Computed properties of WTi2VS8 (Cmm2)

This crystal was built from WTi2VO8 (Cmm2; itself made from VO2 by substitution) by replacing O by S.

We optimised the atoms and lattice with plane-wave r2SCAN in VASP, keeping the symmetry. For comparison we relaxed it with PBEsol (VASP).

Computing times, on virtual CPUs of a shared Intel Xeon server
Method | k-points | One run
r2SCAN (VASP) | 6×6×5 | 3.5 min on 6 CPUs
PBEsol (VASP) | 6×6×5 | 98 s on 4 CPUs
r2SCAN+rVV10 (VASP) | 6×6×5 | 8 min on 2 CPUs
One run is the wall time to compute the 12-atom cell from scratch, at fixed geometry with those k-points, plus any analysis of its bands, orbitals and charges, which differs between methods.

The formation energy's elemental references include the S8 molecule. The density of states is a broadened average over interpolated bands, and can be 20% or more from the value at the Fermi level itself.

The crystal is orthorhombic (Cmm2). Its primitive cell in fractional coordinates:
a, b, c = 5.823, 5.823, 6.654 Å; α, β, γ = 90°, 90°, 90.55°
S 0.6996 0.3004 0.0021
S 0.3004 0.6996 0.0021
S 0.7982 0.7982 0.2569
S 0.2018 0.2018 0.2569
S 0.7064 0.2936 0.4979
S 0.2936 0.7064 0.4979
S 0.801 0.801 0.7442
S 0.199 0.199 0.7442
Ti 0 0 0.9984
Ti 0.5 0.5 0.7413
V 0 0 0.4997
W 0.5 0.5 0.2582

Method | Formation energy (eV/atom) | Volume per atom (Å³) | Density of states within 0.4 eV of E_F (states/eV per atom)
r2SCAN | −1.025 | 18.80 | 0.60
PBEsol | −0.938 | 18.14 | 0.59

It has no band gap in r2SCAN.